Crystal record: Mg2In2BrCl5 (I4/mmm)

This crystal was derived from MgInCl3 (Pm-3m) by replacing 16.7% of the Cl by Br in an ordered pattern.

We optimised the atoms and lattice with plane-wave r2SCAN in our DFT code, keeping the symmetry. We then ran the hybrid HSE06 (VASP) on the result. For comparison we relaxed it with PBEsol (our DFT code).

Computing times, on virtual CPUs of a shared AMD EPYC server
Method | k-points | One run
r2SCAN (our DFT code) | 5×5×5 | 35 s on 1 CPU
PBEsol (our DFT code) | 5×5×5 | 20 s on 1 CPU
HSE06 (VASP) | 3×3×3 | not given
One run is the wall time to compute the 10-atom cell from scratch, at fixed geometry with those k-points, plus any analysis of its bands, orbitals and charges, which differs between methods.

A machine-learned potential finds that this structure, once disturbed, distorts and gains at least 9 meV per atom. The formation energy's elemental references include the Br2 molecule.

data_Mg2In2BrCl5
_symmetry_space_group_name_H-M 'I4/mmm'
_symmetry_Int_Tables_number 139
_cell_length_a 7.004
_cell_length_b 7.004
_cell_length_c 10.354
_cell_angle_alpha 90
_cell_angle_beta 90
_cell_angle_gamma 90
loop_
_atom_site_label
_atom_site_fract_x
_atom_site_fract_y
_atom_site_fract_z
Mg1 0 0 0.2579
Br1 0 0 0
Cl1 0 0 0.5
Cl2 0.25 0.25 0.25
In1 0 0.5 0

Mg has 1 Br at 2.67 and 5 Cl at 2.48 to 2.51 Å.

At 0 K, r2SCAN finds it unstable, with imaginary vibration at the zone centre (down to 53i cm⁻¹).

Property | r2SCAN | HSE06 | PBEsol
Band gap (eV) | 3.56 | 4.05 | 3.04
Formation energy (eV/atom) | −1.615 | n/a | −1.409
Volume per atom (Å³) | 25.40 | n/a | 24.65
Bulk modulus (GPa) | n/a | n/a | 36
Harmonic-mean electron mass (m_e) | 0.385 | n/a | 0.356
Harmonic-mean hole mass (m_e) | 0.77 | n/a | 0.71

In r2SCAN the gap is direct in this ordered cell; the valence edge is mainly In s, Br p and Cl p; the conduction edge is mainly In p.